Relaxed structures: Ca4PbTe5

Shear strain was applied to Ca4PbTe5 between [100] and [001]. The strain is the decrease of the right angle between them, in hundredths of a radian. Indices refer to the conventional cell of the ordered crystal (I4/mmm). On the cubic axes of the simpler crystal in which Ca and Pb aren't told apart, [001] is of the type <100> and [100] is of the type <110>. Only the atoms relaxed in the strained cells.

Ca4PbTe5 (I4/mmm), +1.8% shear strain between [100] and [001], relaxed in HSE06:
{"group": "C2/m", "cell": {"a": 32.33, "b": 4.533, "c": 4.534, "beta": 97.03}, "sites": [["Ca", "4i", 0.1005, 0.5, 0.602], ["Ca", "4i", 0.2008, 0, 0.2015], ["Pb", "2a", 0, 0, 0], ["Te", "2d", 0, 0.5, 0.5], ["Te", "4i", 0.1013, 0, 0.1028], ["Te", "4i", 0.2001, 0.5, 0.7009]]}

Ca4PbTe5 (I4/mmm), +1.8% shear strain between [100] and [001], relaxed in PBEsol:
{"group": "C2/m", "cell": {"a": 31.913, "b": 4.476, "c": 4.476, "beta": 97.03}, "sites": [["Ca", "4i", 0.1005, 0.5, 0.6022], ["Ca", "4i", 0.2008, 0, 0.2017], ["Pb", "2a", 0, 0, 0], ["Te", "2d", 0, 0.5, 0.5], ["Te", "4i", 0.1014, 0, 0.1031], ["Te", "4i", 0.2001, 0.5, 0.7009]]}

Ca4PbTe5 (I4/mmm), +1.8% shear strain between [100] and [001], relaxed in r2SCAN:
{"group": "C2/m", "cell": {"a": 32.354, "b": 4.538, "c": 4.538, "beta": 97.03}, "sites": [["Ca", "4i", 0.1006, 0.5, 0.6022], ["Ca", "4i", 0.2008, 0, 0.2016], ["Pb", "2a", 0, 0, 0], ["Te", "2d", 0, 0.5, 0.5], ["Te", "4i", 0.1014, 0, 0.1032], ["Te", "4i", 0.2002, 0.5, 0.7009]]}

Ca4PbTe5 (I4/mmm), +3.6% shear strain between [100] and [001], relaxed in HSE06:
{"group": "C2/m", "cell": {"a": 32.253, "b": 4.533, "c": 4.534, "beta": 96.01}, "sites": [["Ca", "4i", 0.1005, 0.5, 0.6035], ["Ca", "4i", 0.2008, 0, 0.2023], ["Pb", "2a", 0, 0, 0], ["Te", "2d", 0, 0.5, 0.5], ["Te", "4i", 0.1013, 0, 0.1044], ["Te", "4i", 0.2001, 0.5, 0.7016]]}

Ca4PbTe5 (I4/mmm), +3.6% shear strain between [100] and [001], relaxed in PBEsol:
{"group": "C2/m", "cell": {"a": 31.837, "b": 4.476, "c": 4.477, "beta": 96.02}, "sites": [["Ca", "4i", 0.1005, 0.5, 0.6043], ["Ca", "4i", 0.2008, 0, 0.2027], ["Pb", "2a", 0, 0, 0], ["Te", "2d", 0, 0.5, 0.5], ["Te", "4i", 0.1014, 0, 0.1053], ["Te", "4i", 0.2001, 0.5, 0.7019]]}

Ca4PbTe5 (I4/mmm), +3.6% shear strain between [100] and [001], relaxed in r2SCAN:
{"group": "C2/m", "cell": {"a": 32.277, "b": 4.538, "c": 4.538, "beta": 96.02}, "sites": [["Ca", "4i", 0.1005, 0.5, 0.6038], ["Ca", "4i", 0.2008, 0, 0.2024], ["Pb", "2a", 0, 0, 0], ["Te", "2d", 0, 0.5, 0.5], ["Te", "4i", 0.1014, 0, 0.1049], ["Te", "4i", 0.2002, 0.5, 0.7017]]}

Ca4PbTe5 (I4/mmm), +5.4% shear strain between [100] and [001], relaxed in HSE06:
{"group": "C2/m", "cell": {"a": 32.178, "b": 4.533, "c": 4.535, "beta": 95.0}, "sites": [["Ca", "4i", 0.1004, 0.5, 0.605], ["Ca", "4i", 0.2008, 0, 0.2031], ["Pb", "2a", 0, 0, 0], ["Te", "2d", 0, 0.5, 0.5], ["Te", "4i", 0.1012, 0, 0.106], ["Te", "4i", 0.2001, 0.5, 0.7024]]}

Ca4PbTe5 (I4/mmm), +5.4% shear strain between [100] and [001], relaxed in PBEsol:
{"group": "C2/m", "cell": {"a": 31.764, "b": 4.476, "c": 4.478, "beta": 95.0}, "sites": [["Ca", "4i", 0.1005, 0.5, 0.6061], ["Ca", "4i", 0.2008, 0, 0.2036], ["Pb", "2a", 0, 0, 0], ["Te", "2d", 0, 0.5, 0.5], ["Te", "4i", 0.1014, 0, 0.1072], ["Te", "4i", 0.2001, 0.5, 0.7028]]}

Ca4PbTe5 (I4/mmm), +5.4% shear strain between [100] and [001], relaxed in r2SCAN:
{"group": "C2/m", "cell": {"a": 32.202, "b": 4.538, "c": 4.539, "beta": 95.0}, "sites": [["Ca", "4i", 0.1005, 0.5, 0.6055], ["Ca", "4i", 0.2008, 0, 0.2031], ["Pb", "2a", 0, 0, 0], ["Te", "2d", 0, 0.5, 0.5], ["Te", "4i", 0.1014, 0, 0.1066], ["Te", "4i", 0.2001, 0.5, 0.7024]]}
